Relaxed structures: Ga2AlP3

In Ga2AlP3, a fraction x of the Ga atoms was replaced by In. Every composition used one cell of 12 atoms with 4 of these sites, and the atoms and the lattice relaxed.

In2AlP3 (Imm2), relaxed in PBE:
{"group": "Imm2", "cell": {"a": 4.098, "b": 12.298, "c": 5.805}, "sites": [["Al", "2a", 0, 0, 0.0006], ["In", "4d", 0, 0.3361, 0.0002], ["P", "2b", 0, 0.5, 0.278], ["P", "4d", 0, 0.1584, 0.2356]]}
